Relaxed structures: BaTiO3

In BaTiO3, one Ti atom in 7 was replaced by Na, Cd or Pb. All runs used one cell of 35 atoms, in which the atoms and the lattice relaxed.

Na substituting for Ti in BaTiO3 (R3m), 1 in 7, spin-polarized, relaxed in r2SCAN (VASP):
{"group": "R3", "cell": {"a": 15.183, "c": 7.043}, "sites": [["Ba", "3a", 0, 0, 0.0061], ["Ba", "9b", 0.0463, 0.8123, 0.6704], ["Ba", "9b", 0.1457, 0.4328, 0.0092], ["Na", "3a", 0, 0, 0.5064], ["O", "9b", 0, 0.4999, 0.0064], ["O", "9b", 0.0241, 0.4017, 0.3491], ["O", "9b", 0.0257, 0.8951, 0.3181], ["O", "9b", 0.0684, 0.7109, 0.997], ["O", "9b", 0.0727, 0.2187, 0.0048], ["O", "9b", 0.1307, 0.0259, 0.6944], ["O", "9b", 0.1874, 0.7395, 0.6742], ["Ti", "9b", 0.0438, 0.8068, 0.174], ["Ti", "9b", 0.1399, 0.4298, 0.5058]]}

Na substituting for Ti in BaTiO3 (R3m), 1 in 7, spin-polarized, relaxed in PBEsol (VASP):
{"group": "R3", "cell": {"a": 15.068, "c": 6.991}, "sites": [["Ba", "3a", 0, 0, 0.0064], ["Ba", "9b", 0.0465, 0.8123, 0.6706], ["Ba", "9b", 0.1456, 0.4325, 0.0088], ["Na", "3a", 0, 0, 0.5064], ["O", "9b", 0, 0.5, 0.0064], ["O", "9b", 0.0239, 0.4016, 0.3498], ["O", "9b", 0.0254, 0.8955, 0.3183], ["O", "9b", 0.0683, 0.711, 0.9963], ["O", "9b", 0.0735, 0.2192, 0.0057], ["O", "9b", 0.13, 0.0254, 0.6945], ["O", "9b", 0.1876, 0.7402, 0.6737], ["Ti", "9b", 0.0457, 0.808, 0.1736], ["Ti", "9b", 0.1414, 0.429, 0.5057]]}

Cd substituting for Ti in BaTiO3 (R3m), 1 in 7, spin-polarized, relaxed in r2SCAN (VASP):
{"group": "R3", "cell": {"a": 15.196, "c": 7.056}, "sites": [["Ba", "3a", 0, 0, 0.0044], ["Ba", "9b", 0.0467, 0.81, 0.6685], ["Ba", "9b", 0.144, 0.43, 0.0038], ["Cd", "3a", 0, 0, 0.5057], ["O", "9b", 0.0236, 0.402, 0.3515], ["O", "9b", 0.0256, 0.8948, 0.322], ["O", "9b", 0.0682, 0.7112, 0.0023], ["O", "9b", 0.0762, 0.2196, 0.0099], ["O", "9b", 0.1283, 0.0239, 0.6966], ["O", "9b", 0.1659, 0.3354, 0.345], ["O", "9b", 0.1875, 0.7392, 0.6766], ["Ti", "9b", 0.0447, 0.8089, 0.1645], ["Ti", "9b", 0.1407, 0.4261, 0.4967]]}

Cd substituting for Ti in BaTiO3 (R3m), 1 in 7, spin-polarized, relaxed in PBEsol (VASP):
{"group": "R3", "cell": {"a": 15.078, "c": 6.994}, "sites": [["Ba", "3a", 0, 0, 0.9947], ["Ba", "9b", 0.0475, 0.2367, 0.6626], ["Ba", "9b", 0.1433, 0.7135, 0.9973], ["Cd", "3a", 0, 0, 0.4941], ["O", "9b", 0.0015, 0.4995, 0.9902], ["O", "9b", 0.0233, 0.622, 0.3312], ["O", "9b", 0.0237, 0.128, 0.3037], ["O", "9b", 0.0683, 0.3563, 0.9834], ["O", "9b", 0.0731, 0.8544, 0.9909], ["O", "9b", 0.1303, 0.1049, 0.6779], ["O", "9b", 0.1892, 0.447, 0.658], ["Ti", "9b", 0.0482, 0.2407, 0.1667], ["Ti", "9b", 0.1421, 0.7125, 0.501]]}

Pb substituting for Ti in BaTiO3 (R3m), 1 in 7, relaxed in r2SCAN (VASP):
{"group": "R3", "cell": {"a": 15.16, "c": 7.04}, "sites": [["Ba", "3a", 0, 0, 0.9939], ["Ba", "9b", 0.0489, 0.2391, 0.6676], ["Ba", "9b", 0.14, 0.7137, 0.9994], ["O", "9b", 0.0031, 0.4982, 0.9851], ["O", "9b", 0.0205, 0.6182, 0.3197], ["O", "9b", 0.0225, 0.1242, 0.3097], ["O", "9b", 0.0695, 0.356, 0.9869], ["O", "9b", 0.0716, 0.8557, 0.989], ["O", "9b", 0.1271, 0.1024, 0.6647], ["O", "9b", 0.1919, 0.4494, 0.654], ["Pb", "3a", 0, 0, 0.4946], ["Ti", "9b", 0.0502, 0.2439, 0.1716], ["Ti", "9b", 0.1433, 0.7133, 0.515]]}

Pb substituting for Ti in BaTiO3 (R3m), 1 in 7, relaxed in PBEsol (VASP):
{"group": "R3", "cell": {"a": 15.06, "c": 6.991}, "sites": [["Ba", "3a", 0, 0, 0.0062], ["Ba", "9b", 0.0471, 0.8067, 0.6675], ["Ba", "9b", 0.143, 0.4274, 0.9989], ["O", "9b", 0.0223, 0.4025, 0.3462], ["O", "9b", 0.0244, 0.8971, 0.3348], ["O", "9b", 0.0688, 0.7144, 0.0127], ["O", "9b", 0.0757, 0.2175, 0.0122], ["O", "9b", 0.1242, 0.0223, 0.6914], ["O", "9b", 0.1651, 0.3358, 0.3469], ["O", "9b", 0.1892, 0.7389, 0.6772], ["Pb", "3a", 0, 0, 0.5059], ["Ti", "9b", 0.0469, 0.8097, 0.1523], ["Ti", "9b", 0.1398, 0.4223, 0.4967]]}
